Relaxed structures: Cu3AsS4

In Cu3AsS4, one As atom in 4 was replaced by Be or B. All runs used one cell of 32 atoms, in which the atoms and the lattice relaxed.

Cu3AsS4 (P-43m), relaxed in r2SCAN+SOC:
{"group": "P-43m", "cell": {"a": 5.259}, "sites": [["As", "1a", 0, 0, 0], ["Cu", "3c", 0, 0.5, 0.5], ["S", "4e", 0.2526, 0.2526, 0.2526]]}

Be substituting for As in Cu3AsS4 (P-43m), 1 in 4, relaxed in r2SCAN:
{"group": "I-43m", "cell": {"a": 10.435}, "sites": [["As", "6b", 0, 0, 0.5], ["Be", "2a", 0, 0, 0], ["Cu", "24g", 0.0017, 0.2452, 0.2452], ["S", "8c", 0.1182, 0.1182, 0.1182], ["S", "24g", 0.1247, 0.3728, 0.3728]]}

Be substituting for As in Cu3AsS4 (P-43m), 1 in 4, relaxed in PBEsol:
{"group": "I-43m", "cell": {"a": 10.361}, "sites": [["As", "6b", 0, 0, 0.5], ["Be", "2a", 0, 0, 0], ["Cu", "24g", 0.0013, 0.2454, 0.2454], ["S", "8c", 0.1184, 0.1184, 0.1184], ["S", "24g", 0.1266, 0.3708, 0.3708]]}

Be substituting for As in Cu3AsS4 (P-43m), 1 in 4, relaxed in r2SCAN+SOC:
{"group": "I-43m", "cell": {"a": 10.435}, "sites": [["As", "6b", 0, 0, 0.5], ["Be", "2a", 0, 0, 0], ["Cu", "24g", 0.0016, 0.2452, 0.2452], ["S", "8c", 0.1183, 0.1183, 0.1183], ["S", "24g", 0.1247, 0.3728, 0.3728]]}

B substituting for As in Cu3AsS4 (P-43m), 1 in 4, relaxed in r2SCAN:
{"group": "I-43m", "cell": {"a": 10.384}, "sites": [["As", "6b", 0, 0, 0.5], ["B", "2a", 0, 0, 0], ["Cu", "24g", 0.0002, 0.2427, 0.2427], ["S", "8c", 0.1095, 0.1095, 0.1095], ["S", "24g", 0.124, 0.3719, 0.3719]]}

B substituting for As in Cu3AsS4 (P-43m), 1 in 4, relaxed in PBEsol:
{"group": "I-43m", "cell": {"a": 10.315}, "sites": [["As", "6b", 0, 0, 0.5], ["B", "2a", 0, 0, 0], ["Cu", "24g", 0.0009, 0.2431, 0.2431], ["S", "8c", 0.1097, 0.1097, 0.1097], ["S", "24g", 0.1265, 0.3698, 0.3698]]}

B substituting for As in Cu3AsS4 (P-43m), 1 in 4, relaxed in r2SCAN+SOC:
{"group": "I-43m", "cell": {"a": 10.384}, "sites": [["As", "6b", 0, 0, 0.5], ["B", "2a", 0, 0, 0], ["Cu", "24g", 0.0002, 0.2427, 0.2427], ["S", "8c", 0.1095, 0.1095, 0.1095], ["S", "24g", 0.124, 0.3719, 0.3719]]}
